Relaxed structures: SnSi2Ge3

In SnSi2Ge3, one Si atom in 12 (site 2 of 4) was replaced by B, Ga or Sb. All runs used one cell of 36 atoms, in which the atoms and the lattice relaxed.

B substituting for Si (site 2 of 4) in SnSi2Ge3 (P3m1), 1 in 12, relaxed in PBE (GPAW):
{"group": "P31m", "cell": {"a": 6.984, "c": 20.297}, "sites": [["B", "1a", 0, 0, 0.3845], ["Ge", "1a", 0, 0, 0.1591], ["Ge", "1a", 0, 0, 0.4912], ["Ge", "1a", 0, 0, 0.8193], ["Ge", "2b", "1/3", "2/3", 0.1646], ["Ge", "2b", "1/3", "2/3", 0.5019], ["Ge", "2b", "1/3", "2/3", 0.8168], ["Ge", "3c", 0, 0.6645, 0.0045], ["Ge", "3c", 0, 0.6693, 0.659], ["Ge", "3c", 0, 0.7015, 0.3521], ["Si", "1a", 0, 0, 0.0408], ["Si", "1a", 0, 0, 0.7002], ["Si", "2b", "1/3", "2/3", 0.0448], ["Si", "2b", "1/3", "2/3", 0.3816], ["Si", "2b", "1/3", "2/3", 0.6977], ["Si", "3c", 0, 0.6718, 0.5384], ["Sn", "3c", 0, 0.6643, 0.8728], ["Sn", "3c", 0, 0.673, 0.2198]]}

Ga substituting for Si (site 2 of 4) in SnSi2Ge3 (P3m1), 1 in 12, relaxed in PBE (GPAW):
{"group": "P31m", "cell": {"a": 7.06, "c": 20.435}, "sites": [["Ga", "1a", 0, 0, 0.6179], ["Ge", "1a", 0, 0, 0.1819], ["Ge", "1a", 0, 0, 0.4958], ["Ge", "1a", 0, 0, 0.8369], ["Ge", "2b", "1/3", "2/3", 0.1801], ["Ge", "2b", "1/3", "2/3", 0.4974], ["Ge", "2b", "1/3", "2/3", 0.8407], ["Ge", "3c", 0, 0.6605, 0.6537], ["Ge", "3c", 0, 0.6646, 0.338], ["Ge", "3c", 0, 0.6683, 0.9962], ["Si", "1a", 0, 0, 0.3005], ["Si", "1a", 0, 0, 0.9562], ["Si", "2b", "1/3", "2/3", 0.2987], ["Si", "2b", "1/3", "2/3", 0.6183], ["Si", "2b", "1/3", "2/3", 0.959], ["Si", "3c", 0, 0.6673, 0.458], ["Sn", "3c", 0, 0.662, 0.7844], ["Sn", "3c", 0, 0.6683, 0.1272]]}

Sb substituting for Si (site 2 of 4) in SnSi2Ge3 (P3m1), 1 in 12, relaxed in PBE (GPAW):
{"group": "P31m", "cell": {"a": 7.135, "c": 20.402}, "sites": [["Ge", "1a", 0, 0, 0.1807], ["Ge", "1a", 0, 0, 0.4863], ["Ge", "1a", 0, 0, 0.8372], ["Ge", "2b", "1/3", "2/3", 0.179], ["Ge", "2b", "1/3", "2/3", 0.4944], ["Ge", "2b", "1/3", "2/3", 0.8418], ["Ge", "3c", 0, 0.6354, 0.6582], ["Ge", "3c", 0, 0.665, 0.3358], ["Ge", "3c", 0, 0.6679, 0.9964], ["Sb", "1a", 0, 0, 0.6185], ["Si", "1a", 0, 0, 0.2999], ["Si", "1a", 0, 0, 0.9576], ["Si", "2b", "1/3", "2/3", 0.2982], ["Si", "2b", "1/3", "2/3", 0.6146], ["Si", "2b", "1/3", "2/3", 0.9607], ["Si", "3c", 0, 0.6629, 0.4561], ["Sn", "3c", 0, 0.6619, 0.7896], ["Sn", "3c", 0, 0.6682, 0.1281]]}
